Monoclinic NaMnNiF6 from first principles

The starting structure is that of LiCdCrF6 (P-31c), with Cd replaced by Mn, Li replaced by Na, and Cr replaced by Ni.

VASP relaxed the atoms and the lattice in PBE+U, with PBE PAW potentials (F, Na_pv, Mn_pv, Ni_pv), a 520 eV cutoff, Gaussian smearing of 0.05 eV, U = 3.9 eV on Mn d, U = 6.2 eV on Ni d and 5×5×3 k-points along the computed cell's own vectors. r2SCAN was run once at that geometry, with no U, from the same starting spins. The spins are collinear and spin–orbit coupling is left out, so no moment has an orbital part. An atom's moment is the part within a sphere round it, so the atoms' moments needn't add up to the cell's. In a test, such moments on V to Ni lay typically 0.2 to 0.4 μB from measured ordered moments. In a test, a search of spin orders like the one below ended with antiparallel spins for three in four known antiferromagnets, and with parallel ones for seven in eight ferromagnets.

Computing times, on virtual CPUs of a shared Intel Xeon server
Method | k-points | Work | Runs | Total CPU time
PBE+U (VASP) | 5×5×3 | 1 cell of 18 atoms, relaxed | 51 | 31 h
r2SCAN (VASP) | 5×5×3 | 1 cell of 18 atoms, fixed geometry | 1 | 1.8 h
A total includes any relaxation, mostly from another method's geometry, and further runs for band edges, spin states, other properties or references, whose cells and meshes can differ.

The PBE+U formation energy is against the pure elements, each relaxed by the same method but with no U on Mn or Ni. It includes the fitted corrections of Wang et al. (2021) that the Materials Project uses: −0.462 eV for each F, −1.668 eV for each Mn and −2.541 eV for each Ni. In a test on known compounds, such values lay typically 0.05 eV per atom from measured enthalpies, and over 0.18 in one case of ten. It doesn't show whether the crystal is stable against other compounds.

Property | Method and value
Net spin moment of the 18-atom cell | PBE+U gives 12.00 μB, r2SCAN gives 12.00 μB
Formation energy | PBE+U gives −2.659 eV/atom
Volume | PBE+U gives 12.14 Å³ per atom

In PBE+U the state given has parallel spins, and a gap at the computed k-points. Its spins started with sizes of 5 μB on Mn and 1 μB on Ni. The crystal was first relaxed from a start with parallel spins, and two other patterns of signs were then tried at that geometry. The first state was taken further. The nearest other had antiparallel spins that don't cancel, with a net moment of 8.00 μB for this cell, and lay 28 meV per atom of Mn or Ni above it. An order that wasn't tried may lie lower. While the symmetry was kept, the lowest of these states had partly filled d levels and no gap. So it was relaxed again with no symmetry, which lets the d orbitals fill otherwise. That lowered it by 37 meV per atom, and gave the structure and values here. The orders weren't compared again. Any distortions of under 0.02 Å were then averaged out. The crystal started in the space group P-31c and ended in C2/c. That change may belong to this one state at 0 K, and need not be seen in a sample.

The crystal is monoclinic (C2/c). Its 18-atom cell in POSCAR format:
NaMnNiF6
1.0
5.2428 0 0.0456
-2.6214 4.59 -0.0228
0.0785 0 9.0818
F Na Mn Ni
12 2 2 2
Direct
0.7147 0.0369 0.6181
0.2832 0.9583 0.38
0.9691 0.6851 0.6184
0.7162 0.6851 0.8797
0.0287 0.3101 0.3797
0.2816 0.3101 0.1184
0.3508 0.3104 0.6274
0.9599 0.3104 0.8707
0.6471 0.6848 0.3707
0.038 0.6848 0.1274
0.3225 0.0369 0.88
0.6754 0.9583 0.1181
0.3362 0.6722 0.749
0.6616 0.323 0.249
0.9989 0.9976 0.499
0.9989 0.9976 0.999
0.6705 0.3407 0.749
0.3274 0.6545 0.249

Spin moments in μB, in the same order of atoms:
PBE+U: 0.01 0.01 0.01 0.01 0.01 0.01 0.06 0.06 0.06 0.06 0.01 0.01 0.00 0.00 3.88 3.88 1.84 1.84
r2SCAN: 0.03 0.03 0.03 0.03 0.03 0.03 0.08 0.08 0.08 0.08 0.03 0.03 0.00 0.00 3.83 3.83 1.75 1.75